Relaxed structures: Ta2NbC3

One point defect at a time was put into Ta2NbC3: Nb vacancy; Ta vacancy (site 1 of 3). The perfect cell has 36 atoms. Its lattice was held, and the atoms relaxed.

A neutral Nb vacancy in Ta2NbC3 (P-6m2), 36-atom cell, relaxed in r2SCAN (VASP):
{"group": "P31m", "cell": {"a": 6.428, "c": 13.206}, "sites": [["C", "1a", 0, 0, 0.0182], ["C", "1a", 0, 0, 0.3533], ["C", "1a", 0, 0, 0.6854], ["C", "2b", "1/3", "2/3", 0.0181], ["C", "2b", "1/3", "2/3", 0.3533], ["C", "2b", "1/3", "2/3", 0.6862], ["C", "3c", 0, 0.3321, 0.1848], ["C", "3c", 0, 0.3323, 0.5203], ["C", "3c", 0, 0.3503, 0.8524], ["Nb", "1a", 0, 0, 0.1906], ["Nb", "2b", "1/3", "2/3", 0.1837], ["Nb", "2b", "1/3", "2/3", 0.8524], ["Ta", "1a", 0, 0, 0.5148], ["Ta", "2b", "1/3", "2/3", 0.5214], ["Ta", "3c", 0, 0.327, 0.0153], ["Ta", "3c", 0, 0.327, 0.6901], ["Ta", "3c", 0, 0.3352, 0.3523]]}

A neutral Nb vacancy in Ta2NbC3 (P-6m2), 36-atom cell, relaxed in PBEsol (VASP):
{"group": "P31m", "cell": {"a": 6.401, "c": 13.107}, "sites": [["C", "1a", 0, 0, 0.3135], ["C", "1a", 0, 0, 0.6469], ["C", "1a", 0, 0, 0.9827], ["C", "2b", "1/3", "2/3", 0.3137], ["C", "2b", "1/3", "2/3", 0.6469], ["C", "2b", "1/3", "2/3", 0.9818], ["C", "3c", 0, 0.6519, 0.1475], ["C", "3c", 0, 0.6679, 0.4798], ["C", "3c", 0, 0.6681, 0.8151], ["Nb", "1a", 0, 0, 0.8101], ["Nb", "2b", "1/3", "2/3", 0.1476], ["Nb", "2b", "1/3", "2/3", 0.816], ["Ta", "1a", 0, 0, 0.4846], ["Ta", "2b", "1/3", "2/3", 0.4789], ["Ta", "3c", 0, 0.665, 0.6478], ["Ta", "3c", 0, 0.6723, 0.9842], ["Ta", "3c", 0, 0.6723, 0.3105]]}

A neutral Ta vacancy (site 1 of 3) in Ta2NbC3 (P-6m2), 36-atom cell, relaxed in r2SCAN (VASP):
{"group": "P-62m", "cell": {"a": 6.428, "c": 13.206}, "sites": [["C", "1b", 0, 0, 0.5], ["C", "2d", "1/3", "2/3", 0.5], ["C", "2e", 0, 0, 0.1682], ["C", "3f", 0, 0.6474, 0], ["C", "4h", "1/3", "2/3", 0.1657], ["C", "6i", 0, 0.6676, 0.333], ["Nb", "6i", 0, 0.6734, 0.1627], ["Ta", "2c", "1/3", "2/3", 0], ["Ta", "2e", 0, 0, 0.3376], ["Ta", "3g", 0, 0.6646, 0.5], ["Ta", "4h", "1/3", "2/3", 0.3309]]}

A neutral Ta vacancy (site 1 of 3) in Ta2NbC3 (P-6m2), 36-atom cell, relaxed in PBEsol (VASP):
{"group": "P-62m", "cell": {"a": 6.401, "c": 13.107}, "sites": [["C", "1a", 0, 0, 0], ["C", "2c", "1/3", "2/3", 0], ["C", "2e", 0, 0, 0.3329], ["C", "3g", 0, 0.3495, 0.5], ["C", "4h", "1/3", "2/3", 0.3343], ["C", "6i", 0, 0.3322, 0.1671], ["Nb", "6i", 0, 0.3273, 0.3368], ["Ta", "2d", "1/3", "2/3", 0.5], ["Ta", "2e", 0, 0, 0.163], ["Ta", "3f", 0, 0.3351, 0], ["Ta", "4h", "1/3", "2/3", 0.1688]]}
